Relaxed structures: In3Al2N2P3

Films of In3Al2N2P3 with (100) faces were cut to different thicknesses. Each has the bulk's composition, and bare surfaces. Indices refer to the conventional cell of the ordered crystal (Imm2). The in-plane lattice was held at the bulk's, and all atoms relaxed.

In3Al2N2P3 (Imm2), relaxed in r2SCAN+D3(BJ):
{"group": "Imm2", "cell": {"a": 3.75, "b": 3.84, "c": 26.069}, "sites": [["Al", "2a", 0, 0, 0.3945], ["Al", "2a", 0, 0, 0.6216], ["In", "2a", 0, 0, 0.0087], ["In", "2a", 0, 0, 0.194], ["In", "2a", 0, 0, 0.7803], ["N", "2b", 0, 0.5, 0.1523], ["N", "2b", 0, 0.5, 0.737], ["P", "2b", 0, 0.5, 0.3431], ["P", "2b", 0, 0.5, 0.571], ["P", "2b", 0, 0.5, 0.9475]]}

The (100) surface of In3Al2N2P3 (Imm2), 3.8 Å film, relaxed in HSE06:
20
Lattice="26.1739 0 0 0 3.8441 0 0 0 14.8788" pbc="T T F"
P 22.245 0 4.314
P 2.066 0 4.479
Al 23.178 1.922 5.217
Al 2.943 1.922 5.425
In 20.249 0 5.8
In 26.128 0 5.758
N 19.552 1.922 6.346
N 4.283 1.922 6.594
P 24.926 1.922 6.705
In 4.928 0 7.172
In 18.015 1.922 7.707
P 11.839 0 8.174
N 17.37 0 8.285
N 6.465 0 8.533
In 7.163 1.922 9.079
In 13.041 1.922 9.121
Al 16.03 0 9.454
Al 10.091 0 9.662
P 15.153 1.922 10.4
P 9.158 1.922 10.564

The (100) surface of In3Al2N2P3 (Imm2), 3.8 Å film, relaxed in PBEsol:
20
Lattice="26.0744 0 0 0 3.8447 0 0 0 14.8788" pbc="T T F"
P 22.284 0 4.429
P 1.968 0 4.57
Al 23.155 1.922 5.412
Al 2.837 1.922 5.534
In 20.245 0 5.852
In 26.007 0 5.969
N 19.524 1.922 6.369
N 4.195 1.922 6.697
P 24.844 1.922 6.977
In 4.87 0 7.237
In 17.907 1.922 7.642
P 11.807 0 7.902
N 17.232 0 8.182
N 6.487 0 8.51
In 12.969 1.922 8.91
In 7.208 1.922 9.027
Al 15.874 0 9.345
Al 10.118 0 9.467
P 15.005 1.922 10.308
P 9.246 1.922 10.449

The (100) surface of In3Al2N2P3 (Imm2), 3.8 Å film, relaxed in r2SCAN:
20
Lattice="26.2015 0 0 0 3.8523 0 0 0 14.8788" pbc="T T F"
P 22.287 0 4.329
P 2.061 0 4.495
Al 23.209 1.926 5.234
Al 2.933 1.926 5.432
In 20.278 0 5.799
In 26.152 0 5.779
N 19.578 1.926 6.343
N 4.28 1.926 6.598
P 24.952 1.926 6.727
In 4.929 0 7.176
In 18.029 1.926 7.703
P 11.851 0 8.152
N 17.381 0 8.28
N 6.477 0 8.535
In 7.177 1.926 9.08
In 13.051 1.926 9.1
Al 16.033 0 9.447
Al 10.108 0 9.644
P 15.162 1.926 10.384
P 9.187 1.926 10.55

The (100) surface of In3Al2N2P3 (Imm2), 3.8 Å film, relaxed in r2SCAN+D3(BJ):
20
Lattice="26.069 0 0 0 3.8401 0 0 0 14.8788" pbc="T T F"
P 22.189 0 4.321
P 2.037 0 4.476
Al 23.103 1.92 5.241
Al 2.906 1.92 5.421
In 20.191 0 5.804
In 26.017 0 5.793
N 19.489 1.92 6.354
N 4.243 1.92 6.597
P 24.824 1.92 6.758
In 4.898 0 7.175
In 17.933 1.92 7.704
P 11.789 0 8.121
N 17.277 0 8.282
N 6.455 0 8.525
In 7.157 1.92 9.075
In 12.983 1.92 9.086
Al 15.94 0 9.458
Al 10.068 0 9.638
P 15.071 1.92 10.403
P 9.155 1.92 10.557

The (100) surface of In3Al2N2P3 (Imm2), 5.6 Å film, relaxed in HSE06:
30
Lattice="26.1739 0 0 0 3.8441 0 0 0 16.7575" pbc="T T F"
P 22.09 0 6.094
P 1.744 0 6.173
P 11.613 0 6.212
N 6.274 0 6.583
In 7.193 1.922 6.67
In 13.054 1.922 6.715
Al 23.2 1.922 6.717
N 17.376 0 6.783
In 18.241 1.922 6.785
Al 2.793 1.922 6.91
In 0.348 0 8.379
In 5.072 0 8.379
Al 10.542 0 8.379
Al 16.388 0 8.379
In 20.817 0 8.379
N 3.938 1.922 8.379
P 9.144 1.922 8.379
P 14.979 1.922 8.379
N 19.727 1.922 8.379
P 24.87 1.922 8.379
Al 2.793 1.922 9.847
N 17.376 0 9.974
In 13.054 1.922 10.043
In 18.241 1.922 9.973
Al 23.2 1.922 10.041
In 7.193 1.922 10.088
N 6.274 0 10.174
P 11.613 0 10.545
P 1.744 0 10.585
P 22.09 0 10.663

The (100) surface of In3Al2N2P3 (Imm2), 5.6 Å film, relaxed in PBEsol:
30
Lattice="26.0744 0 0 0 3.8447 0 0 0 16.7575" pbc="T T F"
P 22 0 6.082
P 1.72 0 6.154
P 11.563 0 6.202
N 6.212 0 6.55
In 7.151 1.922 6.683
In 13 1.922 6.732
Al 23.114 1.922 6.726
N 17.304 0 6.761
In 18.188 1.922 6.783
Al 2.774 1.922 6.902
In 0.369 0 8.379
In 5.047 0 8.379
Al 10.523 0 8.379
Al 16.34 0 8.379
In 20.775 0 8.379
N 3.923 1.922 8.379
P 9.119 1.922 8.379
P 14.937 1.922 8.379
N 19.679 1.922 8.379
P 24.795 1.922 8.379
Al 2.774 1.922 9.856
N 17.304 0 9.996
In 13 1.922 10.026
In 18.188 1.922 9.974
Al 23.114 1.922 10.031
In 7.151 1.922 10.074
N 6.212 0 10.208
P 1.72 0 10.603
P 11.563 0 10.556
P 22 0 10.675

The (100) surface of In3Al2N2P3 (Imm2), 5.6 Å film, relaxed in r2SCAN:
30
Lattice="26.2015 0 0 0 3.8523 0 0 0 16.7575" pbc="T T F"
P 22.122 0 6.09
P 1.748 0 6.17
P 11.627 0 6.215
N 6.253 0 6.566
In 7.188 1.926 6.667
In 13.07 1.926 6.718
Al 23.229 1.926 6.708
N 17.397 0 6.781
In 18.275 1.926 6.773
Al 2.792 1.926 6.9
In 0.346 0 8.379
In 5.064 0 8.379
Al 10.55 0 8.379
Al 16.413 0 8.379
In 20.851 0 8.379
N 3.928 1.926 8.379
P 9.153 1.926 8.379
P 15.009 1.926 8.379
N 19.76 1.926 8.379
P 24.893 1.926 8.379
Al 2.792 1.926 9.857
N 17.397 0 9.977
In 13.07 1.926 10.04
In 18.275 1.926 9.984
Al 23.229 1.926 10.049
In 7.188 1.926 10.09
N 6.253 0 10.192
P 11.627 0 10.542
P 1.748 0 10.588
P 22.122 0 10.667

The (100) surface of In3Al2N2P3 (Imm2), 5.6 Å film, relaxed in r2SCAN+D3(BJ):
30
Lattice="26.069 0 0 0 3.8401 0 0 0 16.7575" pbc="T T F"
P 22.006 0 6.083
P 1.732 0 6.166
P 11.558 0 6.213
N 6.214 0 6.558
In 7.152 1.92 6.66
In 13.004 1.92 6.716
Al 23.114 1.92 6.704
N 17.313 0 6.779
In 18.194 1.92 6.77
Al 2.778 1.92 6.898
In 0.348 0 8.379
In 5.041 0 8.379
Al 10.496 0 8.379
Al 16.334 0 8.379
In 20.758 0 8.379
N 3.907 1.92 8.379
P 9.101 1.92 8.379
P 14.933 1.92 8.379
N 19.67 1.92 8.379
P 24.765 1.92 8.379
Al 2.778 1.92 9.86
N 17.313 0 9.979
In 13.004 1.92 10.041
In 18.194 1.92 9.988
In 7.152 1.92 10.097
Al 23.114 1.92 10.054
N 6.214 0 10.2
P 11.558 0 10.544
P 1.732 0 10.592
P 22.006 0 10.674

The (100) surface of In3Al2N2P3 (Imm2), 7.5 Å film, relaxed in HSE06:
40
Lattice="26.1739 0 0 0 3.8441 0 0 0 18.6363" pbc="T T F"
P 11.764 0 5.672
P 1.654 0 6.45
N 6.052 0 6.442
In 6.95 1.922 6.402
In 13.1 1.922 6.413
P 22.077 0 6.484
N 17.573 0 6.901
In 18.39 1.922 6.98
Al 23.137 1.922 7.214
Al 2.654 1.922 7.291
Al 10.476 0 7.649
P 9.105 1.922 7.745
P 14.942 1.922 8.081
In 5.087 0 8.339
Al 16.323 0 8.256
In 0.2 0 8.54
N 3.95 1.922 8.595
In 20.777 0 8.706
N 19.671 1.922 8.704
P 24.772 1.922 8.874
P 11.685 0 9.762
N 6.584 0 9.933
In 7.69 1.922 9.93
N 17.037 0 10.041
In 13.286 1.922 10.096
In 18.174 1.922 10.297
Al 3.236 1.922 10.38
P 1.855 0 10.555
P 22.192 0 10.892
Al 23.563 1.922 10.987
Al 15.741 0 11.346
Al 10.05 0 11.422
In 5.303 0 11.656
N 4.486 1.922 11.735
In 0.013 0 12.223
In 20.037 0 12.234
P 8.99 1.922 12.152
P 14.74 1.922 12.186
N 19.139 1.922 12.194
P 24.851 1.922 12.964

The (100) surface of In3Al2N2P3 (Imm2), 7.5 Å film, relaxed in PBEsol:
40
Lattice="26.0744 0 0 0 3.8447 0 0 0 18.6363" pbc="T T F"
P 11.825 0 5.554
N 5.95 0 6.304
In 6.876 1.922 6.295
In 13.123 1.922 6.372
P 1.506 0 6.457
P 21.925 0 6.635
N 17.596 0 6.971
In 18.434 1.922 7.089
Al 2.542 1.922 7.273
Al 23 1.922 7.365
Al 10.473 0 7.488
P 9.097 1.922 7.544
P 14.935 1.922 8.069
In 5.026 0 8.231
Al 16.306 0 8.296
N 3.903 1.922 8.522
In 0.173 0 8.623
In 20.73 0 8.913
N 19.629 1.922 8.88
P 24.657 1.922 9.009
P 11.62 0 9.628
In 7.693 1.922 9.723
N 6.592 0 9.757
In 13.21 1.922 10.014
N 16.94 0 10.114
Al 3.269 1.922 10.341
In 18.063 1.922 10.406
P 1.898 0 10.567
P 22.134 0 11.092
Al 23.51 1.922 11.148
Al 9.963 0 11.271
Al 15.58 0 11.364
In 5.397 0 11.547
N 4.559 1.922 11.665
P 8.888 1.922 12.001
P 14.544 1.922 12.18
In 0.086 0 12.264
In 19.914 0 12.341
N 18.987 1.922 12.332
P 24.862 1.922 13.082

The (100) surface of In3Al2N2P3 (Imm2), 7.5 Å film, relaxed in r2SCAN:
40
Lattice="26.2015 0 0 0 3.8523 0 0 0 18.6363" pbc="T T F"
P 11.779 0 5.666
N 6.031 0 6.424
In 6.946 1.926 6.397
In 13.118 1.926 6.402
P 1.651 0 6.451
P 22.1 0 6.494
N 17.6 0 6.904
In 18.428 1.926 6.971
Al 23.163 1.926 7.213
Al 2.656 1.926 7.276
Al 10.489 0 7.641
P 9.121 1.926 7.726
P 14.967 1.926 8.067
In 5.084 0 8.339
Al 16.341 0 8.253
In 0.203 0 8.551
N 3.942 1.926 8.594
In 20.804 0 8.722
N 19.698 1.926 8.714
P 24.796 1.926 8.876
P 11.695 0 9.76
N 6.597 0 9.923
In 7.703 1.926 9.914
N 17.042 0 10.043
In 13.303 1.926 10.085
In 18.184 1.926 10.298
Al 3.24 1.926 10.383
P 1.867 0 10.569
P 22.221 0 10.91
Al 23.59 1.926 10.995
Al 10.062 0 11.424
Al 15.757 0 11.361
In 5.328 0 11.665
N 4.499 1.926 11.732
P 8.999 1.926 12.142
In 0.017 0 12.235
In 20.047 0 12.24
P 14.752 1.926 12.185
N 19.131 1.926 12.212
P 24.88 1.926 12.97

The (100) surface of In3Al2N2P3 (Imm2), 7.5 Å film, relaxed in r2SCAN+D3(BJ):
40
Lattice="26.069 0 0 0 3.8401 0 0 0 18.6363" pbc="T T F"
P 11.715 0 5.661
N 5.986 0 6.418
In 6.905 1.92 6.392
In 13.052 1.92 6.403
P 1.638 0 6.451
P 21.982 0 6.491
N 17.515 0 6.899
In 18.349 1.92 6.965
Al 23.045 1.92 7.213
Al 2.643 1.92 7.277
Al 10.437 0 7.639
P 9.072 1.92 7.724
P 14.892 1.92 8.07
In 5.06 0 8.342
Al 16.262 0 8.25
In 0.203 0 8.552
N 3.923 1.92 8.598
In 20.706 0 8.727
N 19.604 1.92 8.716
P 24.667 1.92 8.883
P 11.632 0 9.754
N 6.569 0 9.92
In 7.672 1.92 9.909
N 16.957 0 10.038
In 13.237 1.92 10.084
In 18.094 1.92 10.294
Al 3.227 1.92 10.386
P 1.858 0 10.567
P 22.107 0 10.912
Al 23.472 1.92 10.997
Al 10.011 0 11.423
Al 15.677 0 11.359
In 5.314 0 11.671
N 4.481 1.92 11.738
P 8.948 1.92 12.145
In 0.018 0 12.234
In 19.939 0 12.244
P 14.673 1.92 12.186
N 19.02 1.92 12.218
P 24.749 1.92 12.975
